Relaxed structures: In2S3

A uniaxial stress strained In2S3 along [010]. Positive strain is tensile. The atoms and the rest of the lattice relaxed, so that the only stress is the imposed one.

In2S3 (Cc), relaxed in HSE06 (VASP):
{"group": "Cc", "cell": {"a": 12.225, "b": 7.005, "c": 7.431, "beta": 122.72}, "sites": [["In", "4a", 0.0201, 0.0731, 0.08], ["In", "4a", 0.164, 0.418, 0.503], ["S", "4a", 0.0214, 0.4353, 0.1039], ["S", "4a", 0.1816, 0.0688, 0.5164], ["S", "4a", 0.365, 0.4012, 0.1419]]}

In2S3 (Cc), -1.5% uniaxial strain along [010], relaxed in HSE06 (VASP):
{"group": "Cc", "cell": {"a": 12.309, "b": 6.903, "c": 7.452, "beta": 122.43}, "sites": [["In", "4a", 0.0188, 0.0727, 0.0792], ["In", "4a", 0.1652, 0.418, 0.5027], ["S", "4a", 0.023, 0.44, 0.1065], ["S", "4a", 0.1799, 0.0636, 0.5127], ["S", "4a", 0.3652, 0.4011, 0.1442]]}

In2S3 (Cc), -1.5% uniaxial strain along [010], relaxed in PBEsol (VASP):
{"group": "Cc", "cell": {"a": 12.029, "b": 6.829, "c": 7.37, "beta": 123.12}, "sites": [["In", "4a", 0.0207, 0.0743, 0.0782], ["In", "4a", 0.1641, 0.4192, 0.5072], ["S", "4a", 0.0133, 0.4443, 0.1031], ["S", "4a", 0.1891, 0.0622, 0.5184], ["S", "4a", 0.3649, 0.3875, 0.1382]]}

In2S3 (Cc), -1.5% uniaxial strain along [010], relaxed in r2SCAN (VASP):
{"group": "Cc", "cell": {"a": 12.23, "b": 6.899, "c": 7.433, "beta": 122.98}, "sites": [["In", "4a", 0.0198, 0.0735, 0.0784], ["In", "4a", 0.1643, 0.4184, 0.505], ["S", "4a", 0.0185, 0.4414, 0.104], ["S", "4a", 0.1848, 0.0638, 0.518], ["S", "4a", 0.3647, 0.3957, 0.1398]]}

In2S3 (Cc), -3% uniaxial strain along [010], relaxed in HSE06 (VASP):
{"group": "Cc", "cell": {"a": 12.41, "b": 6.798, "c": 7.466, "beta": 122.12}, "sites": [["In", "4a", 0.0173, 0.073, 0.0777], ["In", "4a", 0.1666, 0.4172, 0.5033], ["S", "4a", 0.0251, 0.4453, 0.1098], ["S", "4a", 0.1777, 0.0575, 0.5083], ["S", "4a", 0.3654, 0.4016, 0.1461]]}

In2S3 (Cc), -3% uniaxial strain along [010], relaxed in PBEsol (VASP):
{"group": "Cc", "cell": {"a": 12.122, "b": 6.725, "c": 7.388, "beta": 122.77}, "sites": [["In", "4a", 0.0193, 0.074, 0.0772], ["In", "4a", 0.1652, 0.4189, 0.5069], ["S", "4a", 0.0154, 0.4495, 0.1061], ["S", "4a", 0.187, 0.0564, 0.5142], ["S", "4a", 0.3652, 0.3877, 0.1407]]}

In2S3 (Cc), -3% uniaxial strain along [010], relaxed in r2SCAN (VASP):
{"group": "Cc", "cell": {"a": 12.332, "b": 6.794, "c": 7.45, "beta": 122.66}, "sites": [["In", "4a", 0.0184, 0.0733, 0.0771], ["In", "4a", 0.1655, 0.4179, 0.505], ["S", "4a", 0.0205, 0.4467, 0.107], ["S", "4a", 0.1827, 0.0578, 0.5137], ["S", "4a", 0.365, 0.3965, 0.1424]]}

In2S3 (Cc), -4.5% uniaxial strain along [010], relaxed in HSE06 (VASP):
{"group": "Cc", "cell": {"a": 12.511, "b": 6.693, "c": 7.483, "beta": 121.83}, "sites": [["In", "4a", 0.0161, 0.0728, 0.0767], ["In", "4a", 0.1677, 0.4168, 0.5032], ["S", "4a", 0.027, 0.4506, 0.1126], ["S", "4a", 0.1757, 0.0514, 0.5042], ["S", "4a", 0.3656, 0.4028, 0.1485]]}

In2S3 (Cc), -4.5% uniaxial strain along [010], relaxed in PBEsol (VASP):
{"group": "Cc", "cell": {"a": 12.246, "b": 6.621, "c": 7.405, "beta": 122.38}, "sites": [["In", "4a", 0.0177, 0.0739, 0.0761], ["In", "4a", 0.1666, 0.4183, 0.5068], ["S", "4a", 0.0182, 0.4552, 0.1095], ["S", "4a", 0.1841, 0.0498, 0.5091], ["S", "4a", 0.3654, 0.3891, 0.1438]]}

In2S3 (Cc), -4.5% uniaxial strain along [010], relaxed in r2SCAN (VASP):
{"group": "Cc", "cell": {"a": 12.455, "b": 6.689, "c": 7.468, "beta": 122.32}, "sites": [["In", "4a", 0.0169, 0.0731, 0.076], ["In", "4a", 0.1668, 0.4173, 0.5048], ["S", "4a", 0.023, 0.4522, 0.11], ["S", "4a", 0.1801, 0.0514, 0.5089], ["S", "4a", 0.3652, 0.3982, 0.1455]]}

In2S3 (Cc), -4.5% uniaxial strain along [010], other dimensions held, relaxed in HSE06 (VASP):
{"group": "Cc", "cell": {"a": 12.218, "b": 6.693, "c": 7.427, "beta": 122.77}, "sites": [["In", "4a", 0.0184, 0.0726, 0.0769], ["In", "4a", 0.1653, 0.419, 0.5048], ["S", "4a", 0.0191, 0.4485, 0.1071], ["S", "4a", 0.1838, 0.056, 0.5138], ["S", "4a", 0.3655, 0.3934, 0.1426]]}

In2S3 (Cc), -4.5% uniaxial strain along [010], other dimensions held, relaxed in PBEsol (VASP):
{"group": "Cc", "cell": {"a": 11.958, "b": 6.621, "c": 7.349, "beta": 123.47}, "sites": [["In", "4a", 0.0202, 0.0745, 0.076], ["In", "4a", 0.1643, 0.4198, 0.51], ["S", "4a", 0.0099, 0.4527, 0.104], ["S", "4a", 0.1927, 0.0543, 0.5197], ["S", "4a", 0.3649, 0.3806, 0.1355]]}

In2S3 (Cc), -4.5% uniaxial strain along [010], other dimensions held, relaxed in r2SCAN (VASP):
{"group": "Cc", "cell": {"a": 12.149, "b": 6.689, "c": 7.41, "beta": 123.31}, "sites": [["In", "4a", 0.0195, 0.0734, 0.0763], ["In", "4a", 0.1644, 0.4194, 0.5072], ["S", "4a", 0.0149, 0.4497, 0.1046], ["S", "4a", 0.1884, 0.0562, 0.519], ["S", "4a", 0.3649, 0.3892, 0.1382]]}
